Relaxed structures: Mg3Nb6O11

In Mg3Nb6O11, one Mg atom in 6 (4-fold site) was replaced by V or As. All runs used one cell of 40 atoms, in which the atoms and the lattice relaxed.

V substituting for Mg (4-fold site) in Mg3Nb6O11 (P-3m1), 1 in 6, spin-polarized, relaxed in r2SCAN:
{"group": "P3m1", "cell": {"a": 6.046, "c": 14.93}, "sites": [["Mg", "1a", 0, 0, 0.4995], ["Mg", "1a", 0, 0, 0.9995], ["Mg", "1b", "1/3", "2/3", 0.5373], ["Mg", "1c", "2/3", "1/3", 0.4614], ["Mg", "1c", "2/3", "1/3", 0.9619], ["Nb", "3d", 0.1536, 0.3071, 0.8261], ["Nb", "3d", 0.1537, 0.3075, 0.3262], ["Nb", "3d", 0.3087, 0.1543, 0.6735], ["Nb", "3d", 0.3097, 0.1548, 0.1748], ["O", "1b", "1/3", "2/3", 0.4053], ["O", "1b", "1/3", "2/3", 0.912], ["O", "1c", "2/3", "1/3", 0.0941], ["O", "1c", "2/3", "1/3", 0.5944], ["O", "3d", 0.0007, 0.5004, 0.2488], ["O", "3d", 0.0009, 0.5005, 0.7507], ["O", "3d", 0.1561, 0.3122, 0.5869], ["O", "3d", 0.1588, 0.3175, 0.0837], ["O", "3d", 0.3119, 0.156, 0.4141], ["O", "3d", 0.3119, 0.156, 0.9135], ["V", "1b", "1/3", "2/3", 0.0391]]}

V substituting for Mg (4-fold site) in Mg3Nb6O11 (P-3m1), 1 in 6, spin-polarized, relaxed in PBEsol:
{"group": "P3m1", "cell": {"a": 6.012, "c": 14.912}, "sites": [["Mg", "1a", 0, 0, 0.4995], ["Mg", "1a", 0, 0, 0.9996], ["Mg", "1b", "1/3", "2/3", 0.5374], ["Mg", "1c", "2/3", "1/3", 0.4612], ["Mg", "1c", "2/3", "1/3", 0.9618], ["Nb", "3d", 0.1544, 0.3088, 0.8262], ["Nb", "3d", 0.1545, 0.309, 0.3258], ["Nb", "3d", 0.3102, 0.1551, 0.6738], ["Nb", "3d", 0.3112, 0.1556, 0.1745], ["O", "1b", "1/3", "2/3", 0.4053], ["O", "1b", "1/3", "2/3", 0.9136], ["O", "1c", "2/3", "1/3", 0.094], ["O", "1c", "2/3", "1/3", 0.5943], ["O", "3d", 0.0001, 0.5, 0.2487], ["O", "3d", 0.0009, 0.5004, 0.7509], ["O", "3d", 0.156, 0.3119, 0.5876], ["O", "3d", 0.1603, 0.3205, 0.0844], ["O", "3d", 0.3117, 0.1558, 0.9131], ["O", "3d", 0.3117, 0.1558, 0.413], ["V", "1b", "1/3", "2/3", 0.0392]]}

As substituting for Mg (4-fold site) in Mg3Nb6O11 (P-3m1), 1 in 6, relaxed in r2SCAN:
{"group": "P3m1", "cell": {"a": 6.069, "c": 14.984}, "sites": [["As", "1b", "1/3", "2/3", 0.0362], ["Mg", "1a", 0, 0, 0.4998], ["Mg", "1a", 0, 0, 0.998], ["Mg", "1b", "1/3", "2/3", 0.5376], ["Mg", "1c", "2/3", "1/3", 0.4617], ["Mg", "1c", "2/3", "1/3", 0.962], ["Nb", "3d", 0.1526, 0.3053, 0.8242], ["Nb", "3d", 0.1537, 0.3073, 0.3275], ["Nb", "3d", 0.3084, 0.1542, 0.6726], ["Nb", "3d", 0.31, 0.155, 0.1771], ["O", "1b", "1/3", "2/3", 0.4059], ["O", "1b", "1/3", "2/3", 0.9088], ["O", "1c", "2/3", "1/3", 0.0951], ["O", "1c", "2/3", "1/3", 0.5944], ["O", "3d", 0.0005, 0.5002, 0.7498], ["O", "3d", 0.0032, 0.5016, 0.2498], ["O", "3d", 0.15, 0.3, 0.0856], ["O", "3d", 0.156, 0.312, 0.5865], ["O", "3d", 0.3116, 0.1558, 0.9122], ["O", "3d", 0.3117, 0.1559, 0.4148]]}

As substituting for Mg (4-fold site) in Mg3Nb6O11 (P-3m1), 1 in 6, relaxed in PBEsol:
{"group": "P3m1", "cell": {"a": 6.033, "c": 14.999}, "sites": [["As", "1b", "1/3", "2/3", 0.0359], ["Mg", "1a", 0, 0, 0.5], ["Mg", "1a", 0, 0, 0.998], ["Mg", "1b", "1/3", "2/3", 0.5377], ["Mg", "1c", "2/3", "1/3", 0.4618], ["Mg", "1c", "2/3", "1/3", 0.9619], ["Nb", "3d", 0.1535, 0.3069, 0.8239], ["Nb", "3d", 0.1543, 0.3086, 0.3275], ["Nb", "3d", 0.3099, 0.1549, 0.6728], ["Nb", "3d", 0.3119, 0.1559, 0.1775], ["O", "1b", "1/3", "2/3", 0.4061], ["O", "1b", "1/3", "2/3", 0.9063], ["O", "1c", "2/3", "1/3", 0.0951], ["O", "1c", "2/3", "1/3", 0.5942], ["O", "3d", 0.0001, 0.5001, 0.7495], ["O", "3d", 0.0036, 0.5018, 0.2501], ["O", "3d", 0.1509, 0.3018, 0.0871], ["O", "3d", 0.1559, 0.3118, 0.5871], ["O", "3d", 0.3113, 0.1557, 0.9114], ["O", "3d", 0.3115, 0.1558, 0.4142]]}
